Relaxed structures: Li4Ba3Bi4

One point defect at a time was put into Li4Ba3Bi4: Bi vacancy (6-fold site); Li interstitial; Ba interstitial. The perfect cell has 33 atoms. Its lattice was held, and the atoms relaxed.

A neutral Bi vacancy (6-fold site) in Li4Ba3Bi4 (C2/m), 33-atom cell, relaxed in r2SCAN:
32
Lattice="-5.1092 7.8585 0 2.5546 -3.9292 8.4096 10.2183 7.8585 0" pbc="T T T"
Bi 2.543 2.366 0.006
Bi -2.579 5.49 0.009
Ba 0.005 7.863 0.002
Ba 5.105 7.854 0.002
Bi 7.688 10.227 0.009
Bi 2.566 13.351 0.006
Ba 5.109 3.929 2.163
Ba 0.031 3.962 2.157
Ba 5.078 11.755 2.157
Li 2.707 1.56 2.904
Li -2.406 6.292 2.914
Li 7.511 6.298 2.904
Li 2.561 6.353 2.927
Li 2.548 9.364 2.927
Li 7.515 9.425 2.914
Bi 0 7.862 3.617
Bi 5.109 7.855 3.617
Bi -2.555 3.929 4.765
Bi 2.532 3.879 4.783
Bi 7.687 3.979 4.783
Li 0.01 5.487 5.44
Li 5.1 10.23 5.44
Li 5.122 2.44 5.476
Li 5.096 5.419 5.476
Li -0.007 2.621 5.617
Li 10.225 5.237 5.617
Ba 2.555 7.858 6.241
Ba 2.591 0.035 6.26
Ba 7.627 7.824 6.26
Bi 5.116 1.554 8.399
Ba -2.555 3.929 8.352
Bi 5.103 6.304 8.399

A neutral Bi vacancy (6-fold site) in Li4Ba3Bi4 (C2/m), 33-atom cell, relaxed in PBEsol:
32
Lattice="-5.0437 7.7208 0 2.5218 -3.8604 8.2757 10.0874 7.7208 0" pbc="T T T"
Bi 2.506 2.323 0.006
Bi -2.55 5.4 0.008
Ba -0.006 7.728 0.001
Ba 5.05 7.713 0.001
Bi 7.594 10.041 0.008
Bi 2.538 13.119 0.006
Ba 0.027 3.923 2.126
Ba 5.044 3.86 2.132
Ba 5.017 11.518 2.126
Li 2.641 1.53 2.849
Li 7.446 6.191 2.849
Li -2.417 6.197 2.863
Li 2.535 6.249 2.863
Li 2.509 9.193 2.863
Li 7.461 9.245 2.863
Bi -0.007 7.722 3.56
Bi 5.051 7.719 3.56
Bi 2.5 3.822 4.706
Bi -2.522 3.86 4.694
Bi 7.588 3.899 4.706
Li 5.058 2.402 5.403
Li 5.03 5.319 5.403
Li 0.006 5.38 5.385
Li 5.038 10.062 5.385
Li -0.009 2.544 5.507
Li 10.097 5.177 5.507
Ba 2.522 7.721 6.138
Ba 2.56 0.035 6.163
Ba 7.527 7.686 6.163
Ba -2.522 3.86 8.223
Bi 5.05 1.547 8.264
Bi 5.037 6.174 8.264

A neutral Li interstitial in Li4Ba3Bi4 (C2/m), 33-atom cell, relaxed in r2SCAN:
34
Lattice="-5.1092 7.8585 0 2.5546 -3.9292 8.4096 10.2183 7.8585 0" pbc="T T T"
Bi 2.574 2.47 0.045
Bi -2.528 5.472 0.02
Bi 2.509 5.491 0.045
Bi 7.645 10.199 0.047
Bi 2.501 10.347 0.02
Bi 2.546 13.479 0.047
Ba 0.134 0.049 0.108
Ba -0.013 7.91 0.05
Ba 4.948 7.912 0.108
Ba 5.096 11.839 2.089
Ba -0.035 3.93 2.245
Ba 5.117 4.031 2.245
Li 2.599 1.606 3.008
Li -2.562 6.429 2.965
Li 2.484 6.355 3.008
Li 7.71 6.43 2.951
Li 2.535 9.39 2.965
Li 7.591 9.39 2.951
Bi -0.013 0.238 3.601
Bi 5.096 7.723 3.601
Bi -0.013 7.91 3.655
Bi 2.541 3.98 4.859
Bi 7.766 3.974 4.855
Bi 7.534 11.845 4.855
Li 10.203 5.77 5.009
Li 5.098 10.049 5.009
Li 5.065 2.443 5.501
Li 0.017 5.518 5.501
Li 0.01 2.498 5.555
Li 5.072 5.463 5.555
Ba 2.54 0.023 6.269
Ba 2.542 7.938 6.269
Ba 7.65 7.91 6.256
Li 10.205 3.98 6.656

A neutral Li interstitial in Li4Ba3Bi4 (C2/m), 33-atom cell, relaxed in PBEsol:
34
Lattice="-5.0437 7.7208 0 2.5218 -3.8604 8.2757 10.0874 7.7208 0" pbc="T T T"
Bi 2.538 2.408 0.041
Bi -2.497 5.398 0.025
Bi 2.479 5.413 0.041
Ba -0.013 7.771 0.049
Bi 7.549 10.027 0.038
Bi 2.471 10.144 0.025
Bi 2.512 13.236 0.038
Ba 0.12 0.048 0.103
Ba 4.898 7.773 0.103
Ba 5.03 11.632 2.068
Ba -0.034 3.869 2.209
Ba 5.051 3.953 2.209
Li 2.566 1.573 2.924
Li 2.452 6.248 2.924
Li -2.542 6.327 2.901
Li 7.623 6.317 2.891
Li 2.515 9.216 2.901
Li 7.482 9.225 2.891
Bi -0.014 0.262 3.54
Bi 5.032 7.559 3.54
Bi -0.013 7.771 3.598
Bi 2.509 3.911 4.777
Bi 7.66 3.906 4.775
Bi 7.444 11.636 4.775
Li 10.076 5.694 4.965
Li 5.029 9.848 4.965
Li 5.02 2.41 5.434
Li -0.002 5.411 5.434
Li -0.007 2.477 5.492
Li 5.024 5.345 5.492
Ba 2.51 0.041 6.164
Ba 2.507 7.78 6.164
Ba 7.552 7.771 6.157
Li 10.074 3.911 6.552

A neutral Ba interstitial in Li4Ba3Bi4 (C2/m), 33-atom cell, relaxed in r2SCAN:
34
Lattice="-5.1092 7.8585 0 2.5546 -3.9292 8.4096 10.2183 7.8585 0" pbc="T T T"
Bi 2.496 2.196 0.098
Ba 0.102 7.834 0.102
Bi 2.525 10.261 0.121
Bi 2.404 13.311 0.13
Bi 2.508 5.394 0.178
Bi -2.588 5.652 0.236
Ba 4.962 7.798 0.206
Ba 10.045 7.793 0.174
Bi 7.55 10.192 0.445
Li -2.564 7.945 1.952
Ba -0.01 3.815 2.34
Ba 4.97 3.812 2.284
Ba 5.034 11.735 2.256
Li 2.481 6.31 3.049
Li 2.458 9.279 3.039
Li 7.448 6.276 3.055
Li 7.566 9.27 3.107
Li -2.472 6.002 3.431
Bi 0.083 0.165 3.708
Li 2.524 1.752 3.712
Bi -0.193 7.829 3.774
Bi 5.026 7.763 3.756
Bi 7.415 3.7 4.864
Bi 2.5 4.101 5.018
Bi 7.729 11.495 4.981
Li 4.882 9.964 5.514
Li 4.971 2.398 5.643
Li -0.121 5.372 5.638
Li 5.086 5.436 5.603
Ba 10.107 5.371 5.714
Li 0.076 2.477 5.756
Ba 2.406 7.747 6.365
Ba 7.573 8.042 6.456
Ba 2.535 0.016 6.619

A neutral Ba interstitial in Li4Ba3Bi4 (C2/m), 33-atom cell, relaxed in PBEsol:
34
Lattice="-5.0437 7.7208 0 2.5218 -3.8604 8.2757 10.0874 7.7208 0" pbc="T T T"
Bi 2.464 2.183 0.117
Ba 0.076 7.7 0.103
Bi 2.488 10.054 0.127
Bi 2.378 13.104 0.129
Bi 2.474 5.329 0.163
Bi -2.569 5.505 0.225
Ba 4.912 7.671 0.197
Ba 9.922 7.665 0.158
Bi 7.46 10.054 0.46
Li -2.54 7.774 1.917
Ba 4.923 3.784 2.246
Ba -0.004 3.779 2.311
Ba 4.938 11.528 2.251
Li 2.437 6.22 2.973
Li 7.404 6.182 3.004
Li 2.417 9.089 2.952
Li 7.465 9.087 3.062
Li -2.472 5.875 3.383
Bi 0.069 0.168 3.634
Li 2.506 1.758 3.575
Bi 4.965 7.611 3.694
Bi -0.187 7.675 3.714
Bi 7.326 3.612 4.788
Bi 2.466 4.053 4.942
Bi 7.625 11.262 4.91
Li 4.852 9.802 5.455
Li 4.887 2.357 5.565
Li -0.127 5.275 5.573
Li 5.03 5.323 5.557
Ba 9.979 5.283 5.634
Li 0.083 2.41 5.656
Ba 2.388 7.624 6.262
Ba 7.467 7.869 6.361
Ba 2.502 0.012 6.486
